Relaxed structures: Ni5Ge

Films of Ni5Ge with (010) faces were cut to different thicknesses. Each has the bulk's composition, and bare surfaces. The in-plane lattice was held at the bulk's, and all atoms relaxed.

The (010) surface of Ni5Ge (Cmmm), 5.2 Å film, spin-polarized, relaxed in PBEsol:
6
Lattice="3.5078 0 0 0 3.5466 0 0 0 16.4863" pbc="T T F"
Ni 0 0 6.582
Ni 1.754 1.773 6.575
Ge 1.754 0 8.243
Ni 0 1.773 8.243
Ni 0 0 9.904
Ni 1.754 1.773 9.911

The (010) surface of Ni5Ge (Cmmm), 10.4 Å film, spin-polarized, relaxed in PBEsol:
12
Lattice="3.5078 0 0 0 3.5466 0 0 0 21.6671" pbc="T T F"
Ni 0 0 6.575
Ni 1.754 1.773 6.581
Ge 1.754 0 8.232
Ni 0 1.773 8.246
Ni 0 0 9.984
Ni 1.754 1.773 9.971
Ni 1.754 0 11.696
Ni 0 1.773 11.683
Ni 0 0 13.421
Ge 1.754 1.773 13.435
Ni 1.754 0 15.086
Ni 0 1.773 15.092

The (010) surface of Ni5Ge (Cmmm), 15.5 Å film, spin-polarized, relaxed in PBEsol:
18
Lattice="3.5078 0 0 0 3.5466 0 0 0 26.8478" pbc="T T F"
Ni 0 0 6.576
Ni 1.754 1.773 6.58
Ge 1.754 0 8.231
Ni 0 1.773 8.245
Ni 0 0 9.983
Ni 1.754 1.773 9.968
Ni 1.754 0 11.694
Ni 0 1.773 11.679
Ni 0 0 13.424
Ge 1.754 1.773 13.424
Ni 1.754 0 15.154
Ni 0 1.773 15.169
Ni 0 0 16.865
Ni 1.754 1.773 16.88
Ge 1.754 0 18.617
Ni 0 1.773 18.603
Ni 0 0 20.272
Ni 1.754 1.773 20.268

The (010) surface of Ni5Ge (Cmmm), 20.7 Å film, spin-polarized, relaxed in PBEsol:
24
Lattice="3.5078 0 0 0 3.5466 0 0 0 32.0286" pbc="T T F"
Ni 0 0 6.575
Ni 1.754 1.773 6.579
Ge 1.754 0 8.23
Ni 0 1.773 8.244
Ni 0 0 9.982
Ni 1.754 1.773 9.967
Ni 1.754 0 11.693
Ni 0 1.773 11.678
Ni 0 0 13.423
Ge 1.754 1.773 13.423
Ni 1.754 0 15.151
Ni 0 1.773 15.167
Ni 0 0 16.861
Ni 1.754 1.773 16.877
Ge 1.754 0 18.606
Ni 0 1.773 18.605
Ni 1.754 1.773 20.335
Ni 0 0 20.35
Ni 0 1.773 22.047
Ni 1.754 0 22.062
Ni 0 0 23.784
Ge 1.754 1.773 23.798
Ni 1.754 0 25.45
Ni 0 1.773 25.454
